Relaxed structures: ZnGa2O4

In ZnGa2O4, one Zn atom in 4 was replaced by Sb or Au. All runs used one cell of 28 atoms, in which the atoms and the lattice relaxed.

ZnGa2O4 (I41/amd), relaxed in PBEsol (VASP):
{"group": "I4_1/amd", "origin": 2, "cell": {"a": 5.906, "c": 8.349}, "sites": [["Ga", "8c", 0, 0, 0], ["O", "16h", 0, 0.0228, 0.7613], ["Zn", "4b", 0, 0.25, 0.375]]}

Sb substituting for Zn in ZnGa2O4 (I41/amd), 1 in 4, relaxed in PBEsol (VASP):
{"group": "P-4m2", "cell": {"a": 6.007, "c": 8.527}, "sites": [["Ga", "4j", 0, 0.2545, 0.6167], ["Ga", "4k", 0.2585, 0.5, 0.8679], ["O", "4j", 0, 0.2242, 0.3851], ["O", "4j", 0, 0.2889, 0.8505], ["O", "4k", 0.2283, 0.5, 0.6328], ["O", "4k", 0.2714, 0.5, 0.1111], ["Sb", "1a", 0, 0, 0], ["Zn", "1c", 0.5, 0.5, 0.5], ["Zn", "2g", 0, 0.5, 0.2524]]}

Au substituting for Zn in ZnGa2O4 (I41/amd), 1 in 4, spin-polarized, relaxed in PBEsol (VASP):
{"group": "P-4m2", "cell": {"a": 5.945, "c": 8.48}, "sites": [["Au", "1a", 0, 0, 0], ["Ga", "4j", 0, 0.253, 0.6195], ["Ga", "4k", 0.2548, 0.5, 0.8703], ["O", "4j", 0, 0.2266, 0.3862], ["O", "4j", 0, 0.2881, 0.8502], ["O", "4k", 0.2299, 0.5, 0.6325], ["O", "4k", 0.2724, 0.5, 0.1116], ["Zn", "1c", 0.5, 0.5, 0.5], ["Zn", "2g", 0, 0.5, 0.2487]]}
